Relaxed structures: InAlPSb

One point defect at a time was put into InAlPSb: Sb-on-P antisite; Sb vacancy; Al-on-Sb antisite. The perfect cell has 28 atoms. Its lattice was held, and the atoms relaxed.

InAlPSb (R3m), relaxed in PBE (VASP):
{"group": "R3m", "cell": {"a": 3.805, "c": 21.653}, "sites": [["Al", "3a", 0, 0, 0.0167], ["In", "3a", 0, 0, 0.4885], ["P", "3a", 0, 0, 0.7363], ["Sb", "3a", 0, 0, 0.2586]]}

A neutral Sb-on-P antisite in InAlPSb (R3m), 28-atom cell, relaxed in PBE (VASP):
{"group": "R3", "cell": {"a": 10.068, "c": 21.653}, "sites": [["Al", "3a", 0, 0, 0.024], ["Al", "9b", 0.0617, 0.6036, 0.3441], ["Al", "9b", 0.1361, 0.4292, 0.0161], ["In", "3a", 0, 0, 0.4825], ["In", "9b", 0.0395, 0.8015, 0.1575], ["In", "9b", 0.1391, 0.4094, 0.4908], ["P", "9b", 0.0395, 0.8051, 0.4001], ["P", "9b", 0.1389, 0.4307, 0.7402], ["Sb", "3a", 0, 0, 0.2579], ["Sb", "3a", 0, 0, 0.7366], ["Sb", "9b", 0.0637, 0.8338, 0.926], ["Sb", "9b", 0.1555, 0.44, 0.2583]]}

A neutral Sb vacancy in InAlPSb (R3m), 28-atom cell, relaxed in PBE (VASP):
27
Lattice="-3.8052 -4.3939 -7.2176 -5.7078 1.0985 7.2176 -1.9026 5.4924 -7.2176" pbc="T T T"
Al -5.807 1.331 -13.783
Sb -5.166 1.289 -8.964
Al -5.716 -1.103 -7.038
Al -7.538 2.436 -6.758
Al -3.925 2.311 -6.717
P -7.619 0.137 -6.158
P -1.9 3.388 -5.965
P -3.838 0.015 -5.849
P -9.488 3.41 -5.66
P -5.781 -3.071 -5.569
P -5.701 3.443 -5.561
In -9.407 0.813 -4.056
In -5.868 0.917 -3.96
In -2.02 1.148 -4.016
In -3.805 -2.029 -3.82
In -7.607 4.413 -3.623
In -3.75 4.41 -3.644
In -7.57 -3.147 -3.093
Sb -9.665 -1.436 -1.68
Sb -7.785 2.052 -1.734
Sb -4.056 2.147 -1.667
Sb -5.796 -1.286 -1.626
Sb -1.902 -0.784 -1.586
Al -5.741 3.235 0.305
Al -7.535 0.049 0.358
Al -3.787 0.12 0.493
P -5.748 1.173 1.531

A neutral Al-on-Sb antisite in InAlPSb (R3m), 28-atom cell, relaxed in PBE (VASP):
{"group": "R3", "cell": {"a": 10.068, "c": 21.653}, "sites": [["Al", "3a", 0, 0, 0.1087], ["Al", "3a", 0, 0, 0.8577], ["Al", "9b", 0.0353, 0.816, 0.5582], ["Al", "9b", 0.1487, 0.4417, 0.8692], ["In", "3a", 0, 0, 0.3505], ["In", "9b", 0.0435, 0.8289, 0.0013], ["In", "9b", 0.1213, 0.4028, 0.3547], ["P", "3a", 0, 0, 0.6162], ["P", "9b", 0.041, 0.8136, 0.2637], ["P", "9b", 0.1419, 0.4288, 0.578], ["Sb", "9b", 0.0583, 0.7853, 0.7767], ["Sb", "9b", 0.1956, 0.4186, 0.1204]]}
